Relaxed structures: CsRbCdZn2O4

In CsRbCdZn2O4, every Zn atom was replaced by Be, Mg or Ca. Each began in the structure of CsRbCdZn2O4, and the atoms and the lattice relaxed within its symmetry.

CsRbCdZn2O4 (Cm), relaxed in r2SCAN (our DFT code):
{"group": "Cm", "cell": {"a": 14.007, "b": 3.44, "c": 6.552, "beta": 106.75}, "sites": [["Cd", "2a", 0.004, 0, 0.0025], ["Cs", "2a", 0.3716, 0.5, 0.4737], ["O", "2a", 0.0388, 0.5, 0.8026], ["O", "2a", 0.2111, 0, 0.1514], ["O", "2a", 0.2848, 0.5, 0.8489], ["O", "2a", 0.4632, 0, 0.1894], ["Rb", "2a", 0.1265, 0, 0.5336], ["Zn", "2a", 0.1727, 0.5, 0.9964], ["Zn", "2a", 0.3273, 0, 0.0015]]}

CsRbCdZn2O4 (Cm), relaxed in LDA (SIESTA):
{"group": "Cm", "cell": {"a": 13.7, "b": 3.39, "c": 6.371, "beta": 106.47}, "sites": [["Cd", "2a", 0.0029, 0, 0.0017], ["Cs", "2a", 0.3721, 0.5, 0.4729], ["O", "2a", 0.0363, 0.5, 0.7953], ["O", "2a", 0.2123, 0, 0.1589], ["O", "2a", 0.2842, 0.5, 0.8424], ["O", "2a", 0.4657, 0, 0.1984], ["Rb", "2a", 0.1267, 0, 0.5312], ["Zn", "2a", 0.1715, 0.5, 0.9978], ["Zn", "2a", 0.3283, 0, 0.0014]]}

CsRbCdBe2O4 (Cm), unstable to distortion according to a learned potential, relaxed in PBEsol (our DFT code):
{"group": "Cm", "cell": {"a": 12.868, "b": 3.202, "c": 6.473, "beta": 109.15}, "sites": [["Be", "2a", 0.1818, 0.5, 0.9751], ["Be", "2a", 0.3192, 0, 0.0192], ["Cd", "2a", 0.0034, 0, 0.0032], ["Cs", "2a", 0.3648, 0.5, 0.4699], ["O", "2a", 0.057, 0.5, 0.814], ["O", "2a", 0.212, 0, 0.1107], ["O", "2a", 0.2873, 0.5, 0.8834], ["O", "2a", 0.4447, 0, 0.1817], ["Rb", "2a", 0.1298, 0, 0.5428]]}

CsRbCdMg2O4 (Cm), relaxed in PBEsol (our DFT code):
{"group": "Cm", "cell": {"a": 13.903, "b": 3.461, "c": 6.502, "beta": 105.78}, "sites": [["Cd", "2a", 0.497, 0.5, 0.9982], ["Cs", "2a", 0.126, 0, 0.5199], ["Mg", "2a", 0.173, 0.5, 0.9979], ["Mg", "2a", 0.327, 0, 0.0027], ["O", "2a", 0.0358, 0.5, 0.8072], ["O", "2a", 0.2132, 0, 0.1441], ["O", "2a", 0.2896, 0.5, 0.8547], ["O", "2a", 0.462, 0, 0.1983], ["Rb", "2a", 0.3763, 0.5, 0.477]]}

CsRbCdCa2O4 (Cm), unstable to distortion according to a learned potential, relaxed in PBEsol (our DFT code):
{"group": "Cm", "cell": {"a": 14.646, "b": 3.633, "c": 7.073, "beta": 110.0}, "sites": [["Ca", "2a", 0.164, 0.5, 0.9854], ["Ca", "2a", 0.3569, 0, 0.9184], ["Cd", "2a", 0.0229, 0, 0.0729], ["Cs", "2a", 0.3878, 0.5, 0.4567], ["O", "2a", 0.1857, 0, 0.1694], ["O", "2a", 0.2672, 0.5, 0.814], ["O", "2a", 0.4758, 0, 0.2273], ["O", "2a", 0.4975, 0, 0.8361], ["Rb", "2a", 0.1422, 0, 0.52]]}

CsRbCdCa2O4 (Cm), unstable to distortion according to a learned potential, relaxed in LDA (CP2K):
{"group": "Cm", "cell": {"a": 14.336, "b": 3.613, "c": 6.873, "beta": 108.21}, "sites": [["Ca", "2a", 0.1692, 0.5, 0.9937], ["Ca", "2a", 0.3598, 0, 0.9061], ["Cd", "2a", 0.0244, 0, 0.0761], ["Cs", "2a", 0.3783, 0.5, 0.4476], ["O", "2a", 0.005, 0.5, 0.8304], ["O", "2a", 0.1891, 0, 0.181], ["O", "2a", 0.2702, 0.5, 0.8065], ["O", "2a", 0.4722, 0, 0.2231], ["Rb", "2a", 0.1317, 0, 0.5356]]}
